Relaxed structures: NbN

Films of NbN with (10-10) faces were cut to different thicknesses. Each has the bulk's composition, and bare surfaces. The in-plane lattice was held at the bulk's, and all atoms relaxed.

The (10-10) surface of NbN (P63/mmc), 5.1 Å film, relaxed in PBEsol (Quantum ESPRESSO):
8
Lattice="2.9592 0 0 0 5.5087 0 0 0 17.269" pbc="T T F"
Nb 0 1.377 6.741
N 1.48 0.015 7.351
N 1.48 2.739 7.351
Nb 0 4.131 8.094
Nb 1.48 1.377 9.175
N 0 2.77 9.918
N 0 5.493 9.918
Nb 1.48 4.131 10.528

The (10-10) surface of NbN (P63/mmc), 7.7 Å film, relaxed in PBEsol (Quantum ESPRESSO):
12
Lattice="2.9592 0 0 0 5.5087 0 0 0 19.8303" pbc="T T F"
Nb 0 1.377 6.71
N 1.48 0.018 7.361
N 1.48 2.736 7.361
Nb 0 4.131 8.113
Nb 1.48 1.377 9.14
N 0 0 9.915
N 0 2.754 9.915
Nb 1.48 4.131 10.69
Nb 0 1.377 11.718
N 1.48 2.772 12.47
N 1.48 5.491 12.47
Nb 0 4.131 13.12

The (10-10) surface of NbN (P63/mmc), 10.2 Å film, relaxed in PBEsol (Quantum ESPRESSO):
16
Lattice="2.9592 0 0 0 5.5087 0 0 0 22.3917" pbc="T T F"
Nb 0 1.377 6.689
N 1.48 0.019 7.361
N 1.48 2.735 7.361
Nb 0 4.131 8.133
Nb 1.48 1.377 9.127
N 0 2.758 9.913
N 0 5.505 9.913
Nb 1.48 4.131 10.718
Nb 0 1.377 11.674
N 1.48 0.004 12.479
N 1.48 2.751 12.479
Nb 0 4.131 13.265
Nb 1.48 1.377 14.259
N 0 2.774 15.031
N 0 5.489 15.031
Nb 1.48 4.131 15.703
